Relaxed structures: Co7Ag

In Co7Ag, every Co atom was replaced by Ni, Ru or Ir. Each began in the structure of Co7Ag, and the atoms and the lattice relaxed within its symmetry.

Ru7Ag (Fmm2), held on the lattice of Co7Ag, relaxed in PBEsol (VASP):
{"group": "Fmm2", "cell": {"a": 5.014, "b": 8.12, "c": 8.744}, "sites": [["Ag", "4a", 0, 0, 0.7056], ["Ru", "4a", 0, 0, 0.2085], ["Ru", "8b", 0.25, 0.25, 0.2943], ["Ru", "8c", 0, 0.2443, 0.0416], ["Ru", "8d", 0.2489, 0, 0.4571]]}
